Relaxed structures: InGaPAs

Biaxial strain was applied to InGaPAs in the (11-20) plane. Positive strain is tensile. Indices refer to the conventional cell of the ordered crystal (P3m1). The atoms and the rest of the lattice relaxed, so that the only stress is the imposed one.

InGaPAs (P3m1), -0.5% biaxial strain in the (11-20) plane, relaxed in PBEsol (VASP):
{"group": "Cm", "cell": {"a": 7.011, "b": 4.082, "c": 6.67, "beta": 90.0}, "sites": [["As", "2a", 0.3343, 0, 0.6123], ["Ga", "2a", 0.0001, 0, 0.4934], ["In", "2a", 0.3334, 0, 0.0058], ["P", "2a", 0.4989, 0.5, 0.1404]]}

InGaPAs (P3m1), +0.5% biaxial strain in the (11-20) plane, relaxed in PBEsol (VASP):
{"group": "Cm", "cell": {"a": 7.081, "b": 4.055, "c": 6.737, "beta": 90.0}, "sites": [["As", "2a", 0.1676, 0.5, 0.3871], ["Ga", "2a", 0.0002, 0, 0.5073], ["In", "2a", 0.1666, 0.5, 0.9946], ["P", "2a", 0.4989, 0.5, 0.8589]]}

InGaPAs (P3m1), +1% biaxial strain in the (11-20) plane, relaxed in PBEsol (VASP):
{"group": "Cm", "cell": {"a": 7.117, "b": 4.042, "c": 6.771, "beta": 90.0}, "sites": [["As", "2a", 0.1686, 0.5, 0.3869], ["Ga", "2a", 0.0004, 0, 0.5077], ["In", "2a", 0.1666, 0.5, 0.9948], ["P", "2a", 0.4978, 0.5, 0.8587]]}

InGaPAs (P3m1), +1% biaxial strain in the (11-20) plane, other dimensions held, relaxed in PBEsol (VASP):
{"group": "Cm", "cell": {"a": 7.117, "b": 4.068, "c": 6.771, "beta": 90.0}, "sites": [["As", "2a", 0.1678, 0.5, 0.387], ["Ga", "2a", 0.0003, 0, 0.5075], ["In", "2a", 0.1666, 0.5, 0.9944], ["P", "2a", 0.4987, 0.5, 0.859]]}
